Relaxed structures: KHF2

Hydrostatic pressure was applied to KHF2. The atoms and the lattice relaxed at each pressure.

KHF2 (I4/mcm), relaxed in PBEsol (Quantum ESPRESSO):
{"group": "I4/mcm", "cell": {"a": 5.616, "c": 6.733}, "sites": [["F", "8h", 0.1444, 0.3556, 0.5], ["H", "4d", 0, 0.5, 0], ["K", "4a", 0, 0, 0.25]]}

KHF2 (I4/mcm), relaxed in LDA (GPAW):
{"group": "I4/mcm", "cell": {"a": 5.436, "c": 6.463}, "sites": [["F", "8h", 0.1485, 0.3515, 0.5], ["H", "4d", 0, 0.5, 0], ["K", "4a", 0, 0, 0.25]]}

KHF2 (I4/mcm), at 4 GPa, relaxed in PBEsol (Quantum ESPRESSO):
{"group": "I4/mcm", "cell": {"a": 5.451, "c": 6.439}, "sites": [["F", "8h", 0.1479, 0.3521, 0.5], ["H", "4d", 0, 0.5, 0], ["K", "4a", 0, 0, 0.25]]}

KHF2 (I4/mcm), at 4 GPa, relaxed in LDA (GPAW):
{"group": "I4/mcm", "cell": {"a": 5.326, "c": 6.245}, "sites": [["F", "8h", 0.1508, 0.3492, 0.5], ["H", "4d", 0, 0.5, 0], ["K", "4a", 0, 0, 0.25]]}

KHF2 (I4/mcm), at 8 GPa, relaxed in PBEsol (Quantum ESPRESSO):
{"group": "I4/mcm", "cell": {"a": 5.35, "c": 6.24}, "sites": [["F", "8h", 0.15, 0.35, 0.5], ["H", "4d", 0, 0.5, 0], ["K", "4a", 0, 0, 0.25]]}

KHF2 (I4/mcm), at 8 GPa, relaxed in LDA (GPAW):
{"group": "I4/mcm", "cell": {"a": 5.251, "c": 6.079}, "sites": [["F", "8h", 0.1523, 0.3477, 0.5], ["H", "4d", 0, 0.5, 0], ["K", "4a", 0, 0, 0.25]]}

KHF2 (I4/mcm), at 16 GPa, relaxed in PBEsol (Quantum ESPRESSO):
{"group": "I4/mcm", "cell": {"a": 5.224, "c": 5.948}, "sites": [["F", "8h", 0.1523, 0.3477, 0.5], ["H", "4d", 0, 0.5, 0], ["K", "4a", 0, 0, 0.25]]}

KHF2 (I4/mcm), at 16 GPa, relaxed in LDA (GPAW):
{"group": "I4/mcm", "cell": {"a": 5.155, "c": 5.817}, "sites": [["F", "8h", 0.1539, 0.3461, 0.5], ["H", "4d", 0, 0.5, 0], ["K", "4a", 0, 0, 0.25]]}
